Relaxed structures: Zr2GaC

In Zr2GaC, a fraction x of the C atoms was replaced by B. Every composition used one cell of 16 atoms with 4 of these sites, and the atoms and the lattice relaxed.

Zr2GaC (R-3m), relaxed in PBEsol:
{"group": "R-3m", "cell": {"a": 3.298, "c": 20.966}, "sites": [["C", "3b", 0, 0, 0.5], ["Ga", "3a", 0, 0, 0], ["Zr", "6c", 0, 0, 0.2268]]}

Zr8Ga4BC3 (R-3m), relaxed in PBEsol:
{"group": "R-3m", "cell": {"a": 6.637, "c": 21.011}, "sites": [["B", "3a", 0, 0, 0], ["C", "9e", 0, 0.5, 0], ["Ga", "3b", 0, 0, 0.5], ["Ga", "9d", 0, 0.5, 0.5], ["Zr", "6c", 0, 0, 0.2738], ["Zr", "18h", 0.0048, 0.5024, 0.2722]]}

Zr4Ga2BC (P2/m), relaxed in r2SCAN:
{"group": "P2/m", "cell": {"a": 5.865, "b": 3.377, "c": 7.266, "beta": 105.4}, "sites": [["B", "1f", 0, 0.5, 0.5], ["C", "1g", 0.5, 0, 0.5], ["Ga", "1a", 0, 0, 0], ["Ga", "1e", 0.5, 0.5, 0], ["Zr", "2m", 0.2332, 0, 0.6886], ["Zr", "2n", 0.2769, 0.5, 0.3166]]}

Zr4Ga2BC (P2/m), relaxed in PBEsol:
{"group": "P2/m", "cell": {"a": 5.808, "b": 3.338, "c": 7.218, "beta": 105.2}, "sites": [["B", "1f", 0, 0.5, 0.5], ["C", "1g", 0.5, 0, 0.5], ["Ga", "1a", 0, 0, 0], ["Ga", "1e", 0.5, 0.5, 0], ["Zr", "2m", 0.2333, 0, 0.6886], ["Zr", "2n", 0.2782, 0.5, 0.317]]}

Zr8Ga4B3C (R-3m), relaxed in PBEsol:
{"group": "R-3m", "cell": {"a": 6.762, "c": 20.639}, "sites": [["B", "9d", 0, 0.5, 0.5], ["C", "3b", 0, 0, 0.5], ["Ga", "3a", 0, 0, 0], ["Ga", "9e", 0, 0.5, 0], ["Zr", "6c", 0, 0, 0.2319], ["Zr", "18h", 0.0051, 0.5025, 0.2297]]}

Zr2GaB (R-3m), relaxed in PBEsol:
{"group": "R-3m", "cell": {"a": 3.433, "c": 20.213}, "sites": [["B", "3b", 0, 0, 0.5], ["Ga", "3a", 0, 0, 0], ["Zr", "6c", 0, 0, 0.2321]]}
